Relaxed structures: Nb2CN

The amount of S in Nb2CN was varied, by putting it in place of one N atom in cells of 32 and 16 atoms. In each cell the atoms and the lattice relaxed.

S substituting for N in Nb2CN (Imm2), 12.5% S, relaxed in PBE (VASP):
{"group": "Fmm2", "cell": {"a": 11.591, "b": 12.123, "c": 10.497}, "sites": [["C", "8b", 0.25, 0.25, 0.4589], ["C", "8c", 0, 0.1252, 0.7094], ["C", "8c", 0, 0.1266, 0.2121], ["C", "8d", 0.2484, 0, 0.4598], ["N", "4a", 0, 0, 0.4552], ["N", "8c", 0, 0.2492, 0.457], ["N", "16e", 0.2499, 0.1263, 0.7066], ["Nb", "8d", 0.1233, 0, 0.2918], ["Nb", "8d", 0.1299, 0, 0.7821], ["Nb", "16e", 0.1241, 0.2492, 0.7927], ["Nb", "16e", 0.1245, 0.124, 0.5405], ["Nb", "16e", 0.1308, 0.1316, 0.0464], ["S", "4a", 0, 0, 0.9573]]}

S substituting for N in Nb2CN (Imm2), 25% S, relaxed in PBE (VASP):
{"group": "Fmm2", "cell": {"a": 6.121, "b": 11.721, "c": 10.555}, "sites": [["C", "8c", 0, 0.2493, 0.166], ["C", "8d", 0.2497, 0, 0.4134], ["N", "4a", 0, 0, 0.6673], ["N", "8b", 0.25, 0.25, 0.4183], ["Nb", "8c", 0, 0.1227, 0.8333], ["Nb", "8c", 0, 0.1301, 0.341], ["Nb", "16e", 0.2376, 0.1299, 0.5801], ["S", "4a", 0, 0, 0.1681]]}
